Relaxed structures: WPt3Cu2

Films of WPt3Cu2 with (101) faces were cut to different thicknesses. Each has the bulk's composition, and bare surfaces. Indices refer to the conventional cell of the ordered crystal (P4/mmm). On the tetragonal axes of the simpler crystal in which Cu and W aren't told apart, (101) is of the type {301}. The in-plane lattice was held at the bulk's, and all atoms relaxed.

The (101) surface of WPt3Cu2 (P4/mmm), 5.4 Å film, relaxed in r2SCAN (VASP):
12
Lattice="11.2748 0 0 0 2.7839 0 0 0 17.5179" pbc="T T F"
Cu 6.846 0 6.521
Pt 4.726 1.392 6.948
Pt 1.933 1.392 7.016
Pt 8.874 1.392 7.449
W 11.152 0 7.837
Cu 3.312 0 8.715
Cu 5.903 0 8.803
W 9.338 0 9.681
Pt 0.341 1.392 10.068
Pt 7.282 1.392 10.502
Pt 4.489 1.392 10.57
Cu 2.369 0 10.997

The (101) surface of WPt3Cu2 (P4/mmm), 5.4 Å film, relaxed in PBEsol (Quantum ESPRESSO):
12
Lattice="11.2049 0 0 0 2.7648 0 0 0 17.5179" pbc="T T F"
Cu 6.772 0 6.507
Pt 1.903 1.382 7.023
Pt 4.663 1.382 6.984
Pt 8.744 1.382 7.534
W 11.031 0 7.788
Cu 3.249 0 8.73
Cu 5.909 0 8.787
W 9.332 0 9.73
Pt 0.414 1.382 9.983
Pt 4.495 1.382 10.534
Pt 7.254 1.382 10.495
Cu 2.386 0 11.011

The (101) surface of WPt3Cu2 (P4/mmm), 8.0 Å film, relaxed in r2SCAN (VASP):
18
Lattice="11.2748 0 0 0 2.7839 0 0 0 20.1999" pbc="T T F"
Pt 1.804 1.392 6.502
Cu 6.983 0 6.697
Pt 4.766 1.392 7.115
W 11.23 0 7.706
Pt 8.968 1.392 7.86
Cu 2.909 0 8.387
Cu 6.071 0 8.874
Pt 0.949 1.392 9.749
W 9.902 0 10.1
Pt 4.264 1.392 10.1
Pt 7.579 1.392 10.451
Cu 2.458 0 11.326
Cu 5.619 0 11.813
Pt 10.835 1.392 12.34
W 8.573 0 12.494
Pt 3.763 1.392 13.085
Cu 1.546 0 13.503
Pt 6.725 1.392 13.698

The (101) surface of WPt3Cu2 (P4/mmm), 8.0 Å film, relaxed in PBEsol (Quantum ESPRESSO):
18
Lattice="11.2049 0 0 0 2.7648 0 0 0 20.1999" pbc="T T F"
Pt 1.798 1.382 6.528
Cu 6.91 0 6.701
Pt 4.709 1.382 7.168
W 11.13 0 7.692
Pt 8.871 1.382 7.894
Cu 2.863 0 8.415
Cu 6.061 0 8.891
Pt 0.93 1.382 9.726
W 9.84 0 10.1
Pt 4.238 1.382 10.1
Pt 7.545 1.382 10.474
Cu 2.415 0 11.309
Cu 5.613 0 11.785
Pt 10.81 1.382 12.306
W 8.55 0 12.508
Pt 3.767 1.382 13.032
Cu 1.566 0 13.499
Pt 6.678 1.382 13.672

The (101) surface of WPt3Cu2 (P4/mmm), 10.7 Å film, relaxed in r2SCAN (VASP):
24
Lattice="11.2748 0 0 0 2.7839 0 0 0 22.882" pbc="T T F"
Pt 1.382 1.392 6.092
Cu 7.096 0 6.82
Pt 4.999 1.392 7.291
W 11.137 0 7.641
Cu 2.827 0 7.806
Pt 8.935 1.392 8.03
Cu 6.203 0 9.115
Pt 1.131 1.392 9.518
Pt 3.929 1.392 9.842
W 10.064 0 10.139
Pt 7.79 1.392 10.723
Cu 2.369 0 11.423
Cu 5.472 0 11.459
Pt 0.051 1.392 12.159
W 9.052 0 12.743
Pt 3.913 1.392 13.04
Pt 6.711 1.392 13.364
Cu 1.639 0 13.767
Pt 10.181 1.392 14.852
Cu 5.015 0 15.076
W 7.98 0 15.241
Pt 2.842 1.392 15.591
Cu 0.746 0 16.062
Pt 6.459 1.392 16.79

The (101) surface of WPt3Cu2 (P4/mmm), 10.7 Å film, relaxed in PBEsol (Quantum ESPRESSO):
24
Lattice="11.2049 0 0 0 2.7648 0 0 0 22.882" pbc="T T F"
Pt 1.399 1.382 6.121
Cu 7.045 0 6.845
Pt 4.948 1.382 7.315
W 11.078 0 7.642
Cu 2.795 0 7.849
Pt 8.879 1.382 8.061
Cu 6.173 0 9.117
Pt 1.114 1.382 9.532
Pt 3.91 1.382 9.86
W 9.995 0 10.158
Pt 7.736 1.382 10.728
Cu 2.346 0 11.422
Cu 5.447 0 11.46
Pt 0.057 1.382 12.154
W 9.003 0 12.724
Pt 3.883 1.382 13.022
Pt 6.679 1.382 13.35
Cu 1.62 0 13.765
Pt 10.119 1.382 14.821
Cu 4.998 0 15.033
W 7.921 0 15.24
Pt 2.845 1.382 15.567
Cu 0.748 0 16.037
Pt 6.394 1.382 16.761
